Computed properties of Hf3Zr2TiC3N3 (P31m)

Hf3Zr2TiC3N3 was derived from HfZrCN (P3m1; itself made from ZrN by substitution) by replacing 33.3% of the Zr by Ti in an ordered pattern.

The geometry is from PBEsol (VASP, 520 eV cutoff) under symmetry constraints. Values from the machine-learned potential PET-OMAD-S follow a separate relaxation.

Computing times, on virtual CPUs of a shared server
Method | k-points | One run
PBEsol (VASP) | 6×7×7 | 5.2 min on 1 CPU
SCAN (VASP) | 6×7×7 | 86 s on 8 CPUs
PET-OMAD-S | n/a | under 1 s on 1 CPU
One run is the wall time to compute the 12-atom cell from scratch, at fixed geometry with those k-points, plus any analysis of its bands, orbitals and charges, which differs between methods.

The density of states is a broadened average over interpolated bands, and can be 20% or more from the value at the Fermi level itself. The formation energy's elemental references include diamond-cubic C.

The crystal is trigonal (P31m). Its primitive cell in extended XYZ format, in Å:
12
Lattice="0 0 5.4229 4.7273 2.7293 0 -4.7273 2.7293 0" pbc="T T T"
C -4.689 2.707 0.015
C -1.614 2.707 0.015
C 1.576 2.774 0.015
N -4.698 2.713 2.718
N -1.605 2.713 2.718
N 1.576 2.763 2.718
Ti -3.152 1.82 1.267
Zr 0 1.82 1.351
Zr 3.152 1.82 1.351
Hf 0.002 3.64 4.079
Hf -1.578 0.911 4.079
Hf -3.152 3.637 4.079

Property | PBEsol | PET-OMAD-S
Formation energy (eV/atom) | −1.305 | −1.308
Volume per atom (Å³) | 11.66 | 11.65
Bulk modulus (GPa) | n/a | 222
Density of states within 0.4 eV of E_F (states/eV per atom) | 0.33 | n/a

It has no band gap in PBEsol.

At 0 K, PET-OMAD-S finds no imaginary vibration at the zone centre. Its PBEsol energy of mixing from HfZrCN and HfTiCN in the P3m1 structure is +14 meV/atom.